Relaxed structures: InBP2

Films of InBP2 with (11-20) faces were cut to different thicknesses. Each has the bulk's composition, and bare surfaces. Indices refer to the conventional cell of the ordered crystal (R3m). The in-plane lattice was held at the bulk's, and all atoms relaxed.

InBP2 (R3m), relaxed in PBE (GPAW):
{"group": "R3m", "cell": {"a": 3.682, "c": 18.909}, "sites": [["B", "3a", 0, 0, 0.003], ["In", "3a", 0, 0, 0.5034], ["P", "3a", 0, 0, 0.1058], ["P", "3a", 0, 0, 0.6378]]}

The (11-20) surface of InBP2 (R3m), 3.7 Å film, relaxed in PBE (GPAW):
8
Lattice="6.6518 -0.0001 0 -2.0375 6.0423 0 0 0 14.8407" pbc="T T F"
P 3.863 2.408 6.07
P -1.047 4.949 6.85
In 3.19 0.204 7.092
B 5.395 3.012 7.079
In 2.171 3.226 7.748
B 4.376 6.033 7.762
P -0.028 1.928 7.99
P 2.844 5.429 8.77

The (11-20) surface of InBP2 (R3m), 5.5 Å film, relaxed in PBE (GPAW):
12
Lattice="6.6518 -0.0001 0 -2.0375 6.0423 0 0 0 16.6814" pbc="T T F"
P 3.783 2.671 6.155
In 3.32 0.222 6.457
P -0.916 4.961 7.217
B 5.236 3.031 7.372
P -0.113 1.943 8.341
In 2.363 2.772 8.341
P 2.643 5.294 8.341
B 4.426 5.984 8.341
B 5.236 3.031 9.31
P -0.916 4.961 9.464
In 3.32 0.222 10.225
P 3.783 2.671 10.527

The (11-20) surface of InBP2 (R3m), 7.4 Å film, relaxed in PBE (GPAW):
16
Lattice="6.6518 -0.0001 0 -2.0375 6.0423 0 0 0 18.522" pbc="T T F"
P 3.892 2.551 5.964
In 3.168 0.185 6.659
P -1.207 5.049 6.794
B 5.383 3.061 7.068
In 2.336 2.941 8.06
P -0.137 2.089 8.361
P 2.722 5.371 8.403
B 4.607 5.942 8.442
P 3.74 2.35 10.119
B 5.626 2.921 10.08
P -1.155 5.11 10.161
In 1.318 5.962 10.462
B 6.402 0.04 11.454
P -0.188 2.028 11.728
In 2.149 3.206 11.863
P 2.873 5.572 12.558
